Relaxed structures: TlGaTi2S6

Biaxial strain was applied to TlGaTi2S6 in the (001) plane. Positive strain is tensile. Indices refer to the conventional cell of the ordered crystal (Pmm2). The atoms and the rest of the lattice relaxed, so that the only stress is the imposed one.

TlGaTi2S6 (Pmm2), -1.6% biaxial strain in the (001) plane, relaxed in PBEsol (GPAW) (doubtful):
{"group": "Pmm2", "cell": {"a": 4.707, "b": 9.266, "c": 5.386}, "sites": [["Ga", "1b", 0, 0.5, 0.6279], ["S", "1c", 0.5, 0, 0.5242], ["S", "1d", 0.5, 0.5, 0.581], ["S", "2g", 0, 0.262, 0.5365], ["S", "2h", 0.5, 0.2407, 0.019], ["Ti", "2h", 0.5, 0.2404, 0.4125], ["Tl", "1a", 0, 0, 0.9505]]}

TlGaTi2S6 (Pmm2), -0.8% biaxial strain in the (001) plane, relaxed in PBEsol (GPAW) (doubtful):
{"group": "Pmm2", "cell": {"a": 4.745, "b": 9.341, "c": 5.214}, "sites": [["Ga", "1b", 0, 0.5, 0.6293], ["S", "1c", 0.5, 0, 0.5238], ["S", "1d", 0.5, 0.5, 0.5819], ["S", "2g", 0, 0.264, 0.5349], ["S", "2h", 0.5, 0.2414, 0.0102], ["Ti", "2h", 0.5, 0.2404, 0.4173], ["Tl", "1a", 0, 0, 0.9598]]}

TlGaTi2S6 (Pmm2), +0.8% biaxial strain in the (001) plane, relaxed in PBEsol (GPAW) (doubtful):
{"group": "Pmm2", "cell": {"a": 4.822, "b": 9.492, "c": 4.946}, "sites": [["Ga", "1b", 0, 0.5, 0.6328], ["S", "1c", 0.5, 0, 0.5233], ["S", "1d", 0.5, 0.5, 0.5833], ["S", "2g", 0, 0.2681, 0.53], ["S", "2h", 0.5, 0.242, 0.9963], ["Ti", "2h", 0.5, 0.2403, 0.4274], ["Tl", "1a", 0, 0, 0.9729]]}

TlGaTi2S6 (Pmm2), +1.6% biaxial strain in the (001) plane, relaxed in PBEsol (GPAW) (doubtful):
{"group": "Pmm2", "cell": {"a": 4.86, "b": 9.567, "c": 4.877}, "sites": [["Ga", "1b", 0, 0.5, 0.6299], ["S", "1c", 0.5, 0, 0.5237], ["S", "1d", 0.5, 0.5, 0.5823], ["S", "2g", 0, 0.2696, 0.5286], ["S", "2h", 0.5, 0.2418, 0.9937], ["Ti", "2h", 0.5, 0.2401, 0.4315], ["Tl", "1a", 0, 0, 0.976]]}

TlGaTi2S6 (Pmm2), +1.6% biaxial strain in the (001) plane, other dimensions held, relaxed in PBEsol (GPAW) (doubtful):
{"group": "Pmm2", "cell": {"a": 4.86, "b": 9.567, "c": 5.051}, "sites": [["Ga", "1b", 0, 0.5, 0.6154], ["S", "1c", 0.5, 0, 0.5263], ["S", "1d", 0.5, 0.5, 0.5767], ["S", "2g", 0, 0.2683, 0.532], ["S", "2h", 0.5, 0.2397, 0.0065], ["Ti", "2h", 0.5, 0.2394, 0.4279], ["Tl", "1a", 0, 0, 0.9683]]}
